Relaxed structures: Cd5Sn3Se8

In Cd5Sn3Se8, every Cd atom was replaced by Mg, Zn, Hg or Pb. Each began in the structure of Cd5Sn3Se8, and the atoms and the lattice relaxed within its symmetry.

Mg5Sn3Se8 (R-3m), relaxed in PBEsol:
{"group": "R-3m", "cell": {"a": 8.015, "c": 19.727}, "sites": [["Mg", "3a", 0, 0, 0], ["Mg", "3b", 0, 0, 0.5], ["Mg", "9d", 0, 0.5, 0.5], ["Se", "6c", 0, 0, 0.2407], ["Se", "18h", 0.0119, 0.506, 0.756], ["Sn", "9e", 0, 0.5, 0]]}

Mg5Sn3Se8 (R-3m), relaxed in HSE06:
{"group": "R-3m", "cell": {"a": 8.058, "c": 19.86}, "sites": [["Mg", "3a", 0, 0, 0], ["Mg", "3b", 0, 0, 0.5], ["Mg", "9d", 0, 0.5, 0.5], ["Se", "6c", 0, 0, 0.2404], ["Se", "18h", 0.0122, 0.5061, 0.7561], ["Sn", "9e", 0, 0.5, 0]]}

Zn5Sn3Se8 (R-3m), unstable to distortion according to a learned potential, relaxed in PBEsol:
{"group": "R-3m", "cell": {"a": 7.815, "c": 19.186}, "sites": [["Se", "6c", 0, 0, 0.2389], ["Se", "18h", 0.0149, 0.5075, 0.7575], ["Sn", "9e", 0, 0.5, 0], ["Zn", "3a", 0, 0, 0], ["Zn", "3b", 0, 0, 0.5], ["Zn", "9d", 0, 0.5, 0.5]]}

Zn5Sn3Se8 (R-3m), unstable to distortion according to a learned potential, relaxed in HSE06:
{"group": "R-3m", "cell": {"a": 7.905, "c": 19.432}, "sites": [["Se", "6c", 0, 0, 0.2391], ["Se", "18h", 0.0146, 0.5073, 0.7574], ["Sn", "9e", 0, 0.5, 0], ["Zn", "3a", 0, 0, 0], ["Zn", "3b", 0, 0, 0.5], ["Zn", "9d", 0, 0.5, 0.5]]}

Hg5Sn3Se8 (R-3m), unstable to distortion according to a learned potential, relaxed in PBEsol:
{"group": "R-3m", "cell": {"a": 8.147, "c": 19.867}, "sites": [["Hg", "3a", 0, 0, 0], ["Hg", "3b", 0, 0, 0.5], ["Hg", "9d", 0, 0.5, 0.5], ["Se", "6c", 0, 0, 0.2498], ["Se", "18h", 0.0005, 0.5002, 0.7503], ["Sn", "9e", 0, 0.5, 0]]}

Hg5Sn3Se8 (R-3m), unstable to distortion according to a learned potential, relaxed in HSE06:
{"group": "R-3m", "cell": {"a": 8.245, "c": 20.014}, "sites": [["Hg", "3a", 0, 0, 0], ["Hg", "3b", 0, 0, 0.5], ["Hg", "9d", 0, 0.5, 0.5], ["Se", "6c", 0, 0, 0.2496], ["Se", "18h", 0.0019, 0.501, 0.7512], ["Sn", "9e", 0, 0.5, 0]]}

Pb5Sn3Se8 (R-3m), relaxed in r2SCAN:
{"group": "R-3m", "cell": {"a": 8.656, "c": 21.21}, "sites": [["Pb", "3a", 0, 0, 0], ["Pb", "3b", 0, 0, 0.5], ["Pb", "9d", 0, 0.5, 0.5], ["Se", "6c", 0, 0, 0.2526], ["Se", "18h", 0.0036, 0.5018, 0.2518], ["Sn", "9e", 0, 0.5, 0]]}

Pb5Sn3Se8 (R-3m), relaxed in PBEsol:
{"group": "R-3m", "cell": {"a": 8.548, "c": 20.952}, "sites": [["Pb", "3a", 0, 0, 0], ["Pb", "3b", 0, 0, 0.5], ["Pb", "9d", 0, 0.5, 0.5], ["Se", "6c", 0, 0, 0.2527], ["Se", "18h", 0.0038, 0.5019, 0.2519], ["Sn", "9e", 0, 0.5, 0]]}

Pb5Sn3Se8 (R-3m), relaxed in HSE06:
{"group": "R-3m", "cell": {"a": 8.649, "c": 21.192}, "sites": [["Pb", "3a", 0, 0, 0], ["Pb", "3b", 0, 0, 0.5], ["Pb", "9d", 0, 0.5, 0.5], ["Se", "6c", 0, 0, 0.2525], ["Se", "18h", 0.0034, 0.5017, 0.2517], ["Sn", "9e", 0, 0.5, 0]]}

Pb5Sn3Se8 (R-3m), held on the lattice of Cd5Sn3Se8, relaxed in r2SCAN:
{"group": "R-3m", "cell": {"a": 8.237, "c": 20.074}, "sites": [["Pb", "3a", 0, 0, 0], ["Pb", "3b", 0, 0, 0.5], ["Pb", "9d", 0, 0.5, 0.5], ["Se", "6c", 0, 0, 0.2532], ["Se", "18h", 0.0044, 0.5022, 0.2522], ["Sn", "9e", 0, 0.5, 0]]}

Pb5Sn3Se8 (R-3m), held on the lattice of Cd5Sn3Se8, relaxed in PBEsol:
{"group": "R-3m", "cell": {"a": 8.155, "c": 19.808}, "sites": [["Pb", "3a", 0, 0, 0], ["Pb", "3b", 0, 0, 0.5], ["Pb", "9d", 0, 0.5, 0.5], ["Se", "6c", 0, 0, 0.2532], ["Se", "18h", 0.0044, 0.5022, 0.2522], ["Sn", "9e", 0, 0.5, 0]]}

Pb5Sn3Se8 (R-3m), held on the lattice of Cd5Sn3Se8, relaxed in HSE06:
{"group": "R-3m", "cell": {"a": 8.24, "c": 20.066}, "sites": [["Pb", "3a", 0, 0, 0], ["Pb", "3b", 0, 0, 0.5], ["Pb", "9d", 0, 0.5, 0.5], ["Se", "6c", 0, 0, 0.2531], ["Se", "18h", 0.0042, 0.5021, 0.2521], ["Sn", "9e", 0, 0.5, 0]]}
